Relaxed structures: Ni7Ge4

One point defect at a time was put into Ni7Ge4: Ni vacancy (site 1 of 4); Ge vacancy (10-fold site); Ni-on-Ge antisite (10-fold site). The perfect cell has 33 atoms. Its lattice was held, and the atoms relaxed.

Ni7Ge4 (P-6m2), relaxed in r2SCAN:
{"group": "P-6m2", "cell": {"a": 3.937, "c": 9.928}, "sites": [["Ge", "1c", "1/3", "2/3", 0], ["Ge", "1d", "1/3", "2/3", 0.5], ["Ge", "2g", 0, 0, 0.2558], ["Ni", "1a", 0, 0, 0], ["Ni", "2h", "1/3", "2/3", 0.2557], ["Ni", "2i", "2/3", "1/3", 0.1267], ["Ni", "2i", "2/3", "1/3", 0.3789]]}

Ni7Ge4 (P-6m2), relaxed in PBEsol:
{"group": "P-6m2", "cell": {"a": 3.931, "c": 9.872}, "sites": [["Ge", "1c", "1/3", "2/3", 0], ["Ge", "1d", "1/3", "2/3", 0.5], ["Ge", "2g", 0, 0, 0.2579], ["Ni", "1a", 0, 0, 0], ["Ni", "2h", "1/3", "2/3", 0.2547], ["Ni", "2i", "2/3", "1/3", 0.1265], ["Ni", "2i", "2/3", "1/3", 0.3785]]}

A neutral Ni vacancy (site 1 of 4) in Ni7Ge4 (P-6m2), 33-atom cell, relaxed in r2SCAN:
{"group": "P-62m", "cell": {"a": 6.819, "c": 9.928}, "sites": [["Ge", "2e", 0, 0, 0.2622], ["Ge", "3f", 0, 0.3049, 0], ["Ge", "3g", 0, 0.3341, 0.5], ["Ge", "4h", "1/3", "2/3", 0.2515], ["Ni", "2c", "1/3", "2/3", 0], ["Ni", "6i", 0, 0.3317, 0.2534], ["Ni", "6i", 0, 0.6633, 0.378], ["Ni", "6i", 0, 0.6736, 0.1251]]}

A neutral Ni vacancy (site 1 of 4) in Ni7Ge4 (P-6m2), 33-atom cell, relaxed in PBEsol:
{"group": "P-62m", "cell": {"a": 6.809, "c": 9.872}, "sites": [["Ge", "2e", 0, 0, 0.2626], ["Ge", "3f", 0, 0.6974, 0], ["Ge", "3g", 0, 0.666, 0.5], ["Ge", "4h", "1/3", "2/3", 0.2536], ["Ni", "2c", "1/3", "2/3", 0], ["Ni", "6i", 0, 0.3276, 0.1251], ["Ni", "6i", 0, 0.3366, 0.3777], ["Ni", "6i", 0, 0.6682, 0.2526]]}

A neutral Ge vacancy (10-fold site) in Ni7Ge4 (P-6m2), 33-atom cell, relaxed in r2SCAN:
{"group": "P31m", "cell": {"a": 6.819, "c": 9.928}, "sites": [["Ge", "1a", 0, 0, 0.7346], ["Ge", "2b", "1/3", "2/3", 0.2509], ["Ge", "2b", "1/3", "2/3", 0.7349], ["Ge", "3c", 0, 0.3073, 0.0028], ["Ge", "3c", 0, 0.3201, 0.4945], ["Ni", "1a", 0, 0, 0.1142], ["Ni", "2b", "1/3", "2/3", 0.9815], ["Ni", "3c", 0, 0.2993, 0.2535], ["Ni", "3c", 0, 0.3352, 0.7448], ["Ni", "3c", 0, 0.634, 0.1232], ["Ni", "3c", 0, 0.6401, 0.376], ["Ni", "3c", 0, 0.669, 0.6191], ["Ni", "3c", 0, 0.6843, 0.8724]]}

A neutral Ge vacancy (10-fold site) in Ni7Ge4 (P-6m2), 33-atom cell, relaxed in PBEsol:
{"group": "P31m", "cell": {"a": 6.809, "c": 9.872}, "sites": [["Ge", "1a", 0, 0, 0.2627], ["Ge", "2b", "1/3", "2/3", 0.2696], ["Ge", "2b", "1/3", "2/3", 0.748], ["Ge", "3c", 0, 0.6807, 0.5053], ["Ge", "3c", 0, 0.6918, 0.9976], ["Ni", "1a", 0, 0, 0.8882], ["Ni", "2b", "1/3", "2/3", 0.0197], ["Ni", "3c", 0, 0.3161, 0.1271], ["Ni", "3c", 0, 0.3297, 0.38], ["Ni", "3c", 0, 0.3609, 0.6238], ["Ni", "3c", 0, 0.367, 0.8766], ["Ni", "3c", 0, 0.664, 0.2537], ["Ni", "3c", 0, 0.7031, 0.7468]]}

A neutral Ni-on-Ge antisite (10-fold site) in Ni7Ge4 (P-6m2), 33-atom cell, relaxed in r2SCAN:
{"group": "P31m", "cell": {"a": 6.819, "c": 9.928}, "sites": [["Ge", "1a", 0, 0, 0.7198], ["Ge", "2b", "1/3", "2/3", 0.2427], ["Ge", "2b", "1/3", "2/3", 0.7329], ["Ge", "3c", 0, 0.3067, 0.9982], ["Ge", "3c", 0, 0.3418, 0.4915], ["Ni", "1a", 0, 0, 0.1096], ["Ni", "1a", 0, 0, 0.4556], ["Ni", "2b", "1/3", "2/3", 0.9748], ["Ni", "3c", 0, 0.2955, 0.2498], ["Ni", "3c", 0, 0.3376, 0.7393], ["Ni", "3c", 0, 0.6301, 0.1158], ["Ni", "3c", 0, 0.6373, 0.3661], ["Ni", "3c", 0, 0.6686, 0.6112], ["Ni", "3c", 0, 0.6915, 0.8661]]}

A neutral Ni-on-Ge antisite (10-fold site) in Ni7Ge4 (P-6m2), 33-atom cell, relaxed in PBEsol:
{"group": "P31m", "cell": {"a": 6.809, "c": 9.872}, "sites": [["Ge", "1a", 0, 0, 0.2774], ["Ge", "2b", "1/3", "2/3", 0.2707], ["Ge", "2b", "1/3", "2/3", 0.7563], ["Ge", "3c", 0, 0.6578, 0.5081], ["Ge", "3c", 0, 0.6934, 0.002], ["Ni", "1a", 0, 0, 0.5489], ["Ni", "1a", 0, 0, 0.8901], ["Ni", "2b", "1/3", "2/3", 0.0261], ["Ni", "3c", 0, 0.3104, 0.1337], ["Ni", "3c", 0, 0.3295, 0.3882], ["Ni", "3c", 0, 0.3624, 0.6339], ["Ni", "3c", 0, 0.37, 0.8841], ["Ni", "3c", 0, 0.6621, 0.259], ["Ni", "3c", 0, 0.7053, 0.7501]]}
